Relaxed structures: KBaI2Br

The crystal structure of KBaI2Br at 1.5 GPa was changed from Pmmm to P21/m or P4/mmm. The composition was held, and the atoms and the lattice relaxed at 1.5 GPa within each structure's symmetry.

KBaI2Br (Pmmm), at 1.5 GPa, started as Pmmm, relaxed in r2SCAN (VASP):
{"group": "Pmmm", "cell": {"a": 4.528, "b": 5.953, "c": 8.717}, "sites": [["Ba", "1b", 0.5, 0, 0], ["Br", "1f", 0.5, 0.5, 0], ["I", "2q", 0, 0, 0.2893], ["K", "1h", 0.5, 0.5, 0.5]]}

KBaI2Br (Pmmm), at 1.5 GPa, started as Pmmm, relaxed in PBEsol (VASP):
{"group": "Pmmm", "cell": {"a": 4.45, "b": 5.889, "c": 8.569}, "sites": [["Ba", "1b", 0.5, 0, 0], ["Br", "1f", 0.5, 0.5, 0], ["I", "2q", 0, 0, 0.2908], ["K", "1h", 0.5, 0.5, 0.5]]}

KBaI2Br (Pmmm), at 1.5 GPa, started as Pmmm, relaxed in BLYP+D3 (SIESTA):
{"group": "Pmmm", "cell": {"a": 4.436, "b": 5.934, "c": 8.685}, "sites": [["Ba", "1b", 0.5, 0, 0], ["Br", "1f", 0.5, 0.5, 0], ["I", "2q", 0, 0, 0.292], ["K", "1h", 0.5, 0.5, 0.5]]}

KBaI2Br (Pmmm), at 1.5 GPa, started as P21/m, relaxed in r2SCAN (VASP):
{"group": "Pmmm", "cell": {"a": 4.2, "b": 4.9, "c": 9.631}, "sites": [["Ba", "1b", 0.5, 0, 0], ["Br", "1e", 0, 0.5, 0], ["I", "2q", 0, 0, 0.3002], ["K", "1h", 0.5, 0.5, 0.5]]}

KBaI2Br (started in Pmmm), at 1.5 GPa, started as P21/m, relaxed in PBEsol (VASP):
{"group": "Pmma", "cell": {"a": 18.852, "b": 4.846, "c": 4.132}, "sites": [["Ba", "2c", 0, 0, 0.5], ["Br", "2b", 0, 0.5, 0], ["I", "4i", 0.1502, 0, 0.9999], ["K", "2f", 0.25, 0.5, 0.4999]]}

KBaI2Br (Pmmm), at 1.5 GPa, started as P21/m, relaxed in BLYP+D3 (SIESTA):
{"group": "Pmmm", "cell": {"a": 4.253, "b": 4.955, "c": 9.63}, "sites": [["Ba", "1b", 0.5, 0, 0], ["Br", "1e", 0, 0.5, 0], ["I", "2q", 0, 0, 0.2984], ["K", "1h", 0.5, 0.5, 0.5]]}

KBaI2Br (P4/mmm), at 1.5 GPa, relaxed in r2SCAN (VASP):
{"group": "P4/mmm", "cell": {"a": 6.538, "c": 6.032}, "sites": [["Ba", "1a", 0, 0, 0], ["Br", "1b", 0, 0, 0.5], ["I", "2f", 0, 0.5, 0], ["K", "1d", 0.5, 0.5, 0.5]]}

KBaI2Br (P4/mmm), at 1.5 GPa, relaxed in PBEsol (VASP):
{"group": "P4/mmm", "cell": {"a": 6.444, "c": 5.961}, "sites": [["Ba", "1a", 0, 0, 0], ["Br", "1b", 0, 0, 0.5], ["I", "2f", 0, 0.5, 0], ["K", "1d", 0.5, 0.5, 0.5]]}

KBaI2Br (P4/mmm), at 1.5 GPa, relaxed in BLYP+D3 (SIESTA):
{"group": "P4/mmm", "cell": {"a": 6.425, "c": 5.962}, "sites": [["Ba", "1a", 0, 0, 0], ["Br", "1b", 0, 0, 0.5], ["I", "2f", 0, 0.5, 0], ["K", "1d", 0.5, 0.5, 0.5]]}
